Relaxed structures: NpIr2Si2

The amount of Zn in NpIr2Si2 was varied, by putting it in place of one Si atom (5-fold site) in cells of 40, 20 and 10 atoms. In each cell the atoms and the lattice relaxed.

NpIr2Si2 (P4/nmm), spin-polarized, not the ground state, relaxed in optB88-vdW (VASP):
{"group": "P4/nmm", "origin": 2, "cell": {"a": 4.145, "c": 9.894}, "sites": [["Ir", "2a", 0.25, 0.75, 0], ["Ir", "2c", 0.25, 0.25, 0.371], ["Np", "2c", 0.25, 0.25, 0.7434], ["Si", "2b", 0.25, 0.75, 0.5], ["Si", "2c", 0.25, 0.25, 0.1308]]}

NpIr2Si2 (P4/nmm), spin-polarized, not the ground state, relaxed in MS1 (VASP):
{"group": "P4/nmm", "origin": 2, "cell": {"a": 4.076, "c": 9.872}, "sites": [["Ir", "2a", 0.25, 0.75, 0], ["Ir", "2c", 0.25, 0.25, 0.3698], ["Np", "2c", 0.25, 0.25, 0.7455], ["Si", "2b", 0.25, 0.75, 0.5], ["Si", "2c", 0.25, 0.25, 0.1306]]}

Zn substituting for Si (5-fold site) in NpIr2Si2 (P4/nmm), 6.25% Zn, spin-polarized, not the ground state, relaxed in PBEsol (our DFT code):
{"group": "I4mm", "cell": {"a": 8.183, "c": 19.61}, "sites": [["Ir", "2a", 0, 0, 0.4431], ["Ir", "2a", 0, 0, 0.9358], ["Ir", "4b", 0, 0.5, 0.4338], ["Ir", "8c", 0.2486, 0.2486, 0.0647], ["Ir", "8d", 0, 0.2483, 0.7502], ["Ir", "8d", 0, 0.2535, 0.247], ["Np", "2a", 0, 0, 0.1226], ["Np", "2a", 0, 0, 0.6213], ["Np", "4b", 0, 0.5, 0.123], ["Np", "8c", 0.2472, 0.2472, 0.3779], ["Si", "2a", 0, 0, 0.8165], ["Si", "4b", 0, 0.5, 0.3136], ["Si", "8c", 0.2484, 0.2484, 0.6845], ["Si", "8d", 0, 0.2508, 0.9994], ["Si", "8d", 0, 0.2551, 0.5016], ["Zn", "2a", 0, 0, 0.3187]]}

Zn substituting for Si (5-fold site) in NpIr2Si2 (P4/nmm), 12.5% Zn, spin-polarized, not the ground state, relaxed in PBEsol (our DFT code):
{"group": "I4mm", "cell": {"a": 5.802, "c": 19.588}, "sites": [["Ir", "2a", 0, 0, 0.4322], ["Ir", "2a", 0, 0, 0.9439], ["Ir", "4b", 0, 0.5, 0.0646], ["Ir", "8c", 0.2484, 0.2484, 0.2472], ["Np", "2a", 0, 0, 0.1233], ["Np", "2a", 0, 0, 0.6242], ["Np", "4b", 0, 0.5, 0.377], ["Si", "2a", 0, 0, 0.3116], ["Si", "4b", 0, 0.5, 0.1845], ["Si", "8c", 0.2438, 0.2438, 0.5009], ["Zn", "2a", 0, 0, 0.82]]}

Zn substituting for Si (5-fold site) in NpIr2Si2 (P4/nmm), 12.5% Zn, spin-polarized, not the ground state, relaxed in r2SCAN (our DFT code):
{"group": "I4mm", "cell": {"a": 5.885, "c": 19.595}, "sites": [["Ir", "2a", 0, 0, 0.4317], ["Ir", "2a", 0, 0, 0.9466], ["Ir", "4b", 0, 0.5, 0.064], ["Ir", "8c", 0.2481, 0.2481, 0.2469], ["Np", "2a", 0, 0, 0.1236], ["Np", "2a", 0, 0, 0.6237], ["Np", "4b", 0, 0.5, 0.3772], ["Si", "2a", 0, 0, 0.3102], ["Si", "4b", 0, 0.5, 0.1853], ["Si", "8c", 0.241, 0.241, 0.5009], ["Zn", "2a", 0, 0, 0.8197]]}

Zn substituting for Si (5-fold site) in NpIr2Si2 (P4/nmm), 25% Zn, spin-polarized, not the ground state, relaxed in PBEsol (our DFT code):
10
Lattice="0 4.1243 0 0 0 -4.1243 -9.7857 0 0" pbc="T T T"
Np -7.364 0 -2.062
Ir -3.739 0 -2.062
Zn -1.309 0 -2.062
Ir -9.664 2.062 -2.062
Si -4.936 2.062 -2.062
Ir -9.664 0 0
Si -4.936 0 0
Si -8.5 2.062 0
Ir -6.159 2.062 0
Np -2.444 2.062 0

Zn substituting for Si (5-fold site) in NpIr2Si2 (P4/nmm), 25% Zn, spin-polarized, not the ground state, relaxed in optB88-vdW (VASP):
10
Lattice="0 4.1962 0 0 0 -4.1962 -9.8568 0 0" pbc="T T T"
Np -7.426 0 -2.098
Ir -3.778 0 -2.098
Zn -1.312 0 -2.098
Ir -9.725 2.098 -2.098
Si -4.973 2.098 -2.098
Ir -9.725 0 0
Si -4.973 0 0
Si -8.569 2.098 0
Ir -6.199 2.098 0
Np -2.459 2.098 0

Zn substituting for Si (5-fold site) in NpIr2Si2 (P4/nmm), 25% Zn, spin-polarized, not the ground state, relaxed in MS1 (VASP):
10
Lattice="0 4.125 0 0 0 -4.125 -9.8021 0 0" pbc="T T T"
Np -7.367 0 -2.062
Ir -3.74 0 -2.062
Zn -1.303 0 -2.062
Ir -9.668 2.062 -2.062
Si -4.973 2.062 -2.062
Ir -9.668 0 0
Si -4.973 0 0
Si -8.512 2.062 0
Ir -6.176 2.062 0
Np -2.43 2.062 0

Zn substituting for Si (5-fold site) in NpIr2Si2 (P4/nmm), 25% Zn, spin-polarized, not the ground state, relaxed in HSE06 (our DFT code):
10
Lattice="0 4.2083 0 0 0 -4.2083 -9.7424 0 0" pbc="T T T"
Np -7.33 0 -2.104
Ir -3.771 0 -2.104
Zn -1.271 0 -2.104
Ir -9.601 2.104 -2.104
Si -4.916 2.104 -2.104
Ir -9.601 0 0
Si -4.916 0 0
Si -8.507 2.104 0
Ir -6.118 2.104 0
Np -2.424 2.104 0
